Computed properties of ScMnNi4In2 (R-3m)

The starting structure is that of Ni2MnIn (Fm-3m), with half of the Mn replaced by Sc in one ordered arrangement.

The geometry is from PBE (VASP, 500 eV cutoff) under symmetry constraints. Values from the machine-learned potential MACE-MPA-0 follow a separate relaxation.

Computing times, on virtual CPUs of a shared server
Method | k-points | One run
PBE (VASP) | 11×11×11 | 2.8 min on 12 CPUs
MACE-MPA-0 | n/a | under 1 s on 1 CPU
One run is the wall time to compute the 8-atom cell from scratch, at fixed geometry with those k-points, plus any analysis of its bands, orbitals and charges, which differs between methods.

The density of states is a broadened average over interpolated bands, and can be 20% or more from the value at the Fermi level itself. The formation energy's elemental references include antiferromagnetic fcc Mn. The spins were started parallel, and another order may lie lower. The k-mesh alone can make changes of about 3% in the density of states, so its trend here is hardly resolved.

data_ScMnNi4In2
_symmetry_space_group_name_H-M 'R-3m'
_symmetry_Int_Tables_number 166
_cell_length_a 4.366
_cell_length_b 4.366
_cell_length_c 21.4
_cell_angle_alpha 90
_cell_angle_beta 90
_cell_angle_gamma 120
loop_
_atom_site_label
_atom_site_fract_x
_atom_site_fract_y
_atom_site_fract_z
Sc1 0 0 0
Mn1 0 0 0.5
Ni1 0 0 0.3788
Ni2 0 0 0.1267
In1 0 0 0.2488

Property | PBE | MACE-MPA-0
Formation energy (eV/atom) | −0.264 | −0.261
Spin moment per atom (μB) | 0.53 | n/a
Volume per atom (Å³) | 14.72 | 14.78
Bulk modulus (GPa) | n/a | 121
Density of states at E_F (states/eV per atom) | 0.61 | n/a

It has no band gap in PBE, and the states at the Fermi level are mainly Ni d.

At 0 K, MACE-MPA-0 finds no imaginary vibration in a supercell of 32 atoms.